Computed properties of Ba5BiPO2 (Cm)

Ba5BiPO2 was modelled from Ba5Bi2O2 (C2/m) by replacing 50% of the Bi by Sb in an ordered pattern, then replacing Sb by P.

HSE06: hybrid DFT (VASP), gave the structure
r2SCAN: meta-GGA DFT (VASP), relaxed for itself
SevenNet-0+D3(BJ): machine-learned potential, relaxed for itself
LAK: meta-GGA DFT (VASP), at the HSE06 geometry

Computing times, on virtual CPUs of a shared AMD EPYC server
Method | k-points | One run
HSE06 (VASP) | 3×3×2 | 8.4 min on 16 CPUs
r2SCAN (VASP) | 5×5×3 | 4.9 min on 8 CPUs
LAK (VASP) | 5×5×3 | 7.7 min on 4 CPUs
rMS-RPBEl (VASP) | 5×5×3 | 10 min on 2 CPUs
SevenNet-0+D3(BJ) | n/a | under 1 s on 1 CPU
One run is the wall time to compute the 9-atom cell from scratch, at fixed geometry with those k-points, plus any analysis of its bands, orbitals and charges, which differs between methods. Semilocal runs correct the energies, forces and stresses of HSE06 (VASP) for a coarse k-mesh, and a single run's time leaves them out.

Spin-orbit coupling is left out of the properties listed below, though the crystal holds Bi. The formation energy's elemental references include orthorhombic P. The HSE06 k-mesh is coarse, which can put its gap about 0.05 eV off.

Band gap (eV): HSE06 gives 1.72, r2SCAN gives 1.40, LAK gives 1.38
Formation energy (eV/atom): HSE06 gives −1.747, r2SCAN gives −1.876, SevenNet-0+D3(BJ) gives −1.710
Volume per atom (Å³): HSE06 gives 32.53, r2SCAN gives 32.56, SevenNet-0+D3(BJ) gives 32.67
Bulk modulus (GPa): SevenNet-0+D3(BJ) gives 34
Harmonic-mean electron mass (m_e): HSE06 gives 0.780, r2SCAN gives 0.762

At 0 K, SevenNet-0+D3(BJ) finds no imaginary vibration in a supercell of 72 atoms.

The crystal is monoclinic (Cm). Its primitive cell in extended XYZ format, in Å:
9
Lattice="7.1686 -2.7429 -0.1315 7.1686 2.7429 -0.1315 -2.3436 0 7.4866" pbc="T T T"
O 0.127 0 6.491
O 11.701 0 0.622
Ba 11.818 0 7.081
Ba 1.215 0 4.232
Ba 11.587 0 3.115
Ba 4.475 0 0.573
Ba 7.179 0 6.524
P 4.072 0 5.298
Bi 7.794 0 2.181